Relaxed structures: WN

The crystal structure of WN was changed from I4/mmm to rocksalt, wurtzite, C2/m or P63/mmc. The composition was held, and the atoms and the lattice relaxed within each structure's symmetry.

WN (Fm-3m), unstable to distortion according to a learned potential, relaxed in PBE (VASP):
{"group": "Fm-3m", "cell": {"a": 4.358}, "sites": [["N", "4b", 0, 0, 0.5], ["W", "4a", 0, 0, 0]]}

WN (C2/m), relaxed in PBE (VASP):
{"group": "C2/m", "cell": {"a": 4.039, "b": 3.938, "c": 6.123, "beta": 101.76}, "sites": [["N", "4i", 0.195, 0, 0.8092], ["W", "4i", 0.1591, 0.5, 0.7015]]}

WN (P63/mmc), relaxed in PBE (VASP):
{"group": "P6_3/mmc", "cell": {"a": 2.86, "c": 11.621}, "sites": [["N", "4f", "1/3", "2/3", 0.1302], ["W", "2a", 0, 0, 0], ["W", "2b", 0, 0, 0.25]]}
